InGa6P5As2 (R3m)

The starting structure is that of GaP (F-43m), with 2/7 of the P replaced by As and 1/7 of the Ga replaced by In in one ordered arrangement.

We optimised the atoms and lattice with plane-wave r2SCAN in VASP, keeping the symmetry. We then ran the hybrid HSE06 (VASP) on the result. For comparison we relaxed it with PBEsol (VASP).

Computing times, on virtual CPUs of a shared AMD EPYC server
Method | k-points | One run
r2SCAN (VASP) | 7×7×7 | 2.8 min on 16 CPUs
PBEsol (VASP) | 7×7×7 | 3.3 min on 8 CPUs
TASK (VASP) | 7×7×7 | 18 min on 8 CPUs
HSE06 (VASP) | 4×4×4 | 63 min on 16 CPUs
One run is the wall time to compute the 14-atom cell from scratch, at fixed geometry with those k-points, plus any analysis of its bands, orbitals and charges, which differs between methods.

The formation energy's elemental references include orthorhombic P.

The crystal is trigonal (R3m). Its primitive cell in extended XYZ format, in Å:
14
Lattice="3.9369 0 0 -1.9685 -3.4095 0 0 2.273 -22.625" pbc="T T T"
P 0 0 -2.332
P 1.968 -1.136 -5.454
P 0 0 -12.303
P 1.968 1.136 -18.72
P 0 0 -21.839
Ga 1.968 -1.136 -22.594
Ga 1.968 -1.136 -3.089
Ga 0 -2.273 -6.207
Ga 1.968 -1.136 -13.06
Ga 1.968 1.136 -16.361
Ga 0 0 -19.477
As 0 -2.273 -8.641
As 1.968 -1.136 -15.51
In 0 0 -9.758

In has 3 As at 2.53 and 1 P at 2.55 Å.

At 0 K, the machine-learned potential MACE-MPA-0 finds no imaginary vibration in a supercell of 56 atoms.

Band gap (eV): r2SCAN gives 0.84, HSE06 gives 1.28, PBEsol gives 0.38
Formation energy (eV/atom): r2SCAN gives −0.451, PBEsol gives −0.322
Volume per atom (Å³): r2SCAN gives 21.69, PBEsol gives 21.53
Harmonic-mean electron mass (m_e): r2SCAN gives 0.142, PBEsol gives 0.076
Harmonic-mean hole mass (m_e): r2SCAN gives 0.28, PBEsol gives 0.22

In r2SCAN the gap is direct; the valence edge is mainly As p; the conduction edge is mainly Ga s and P s.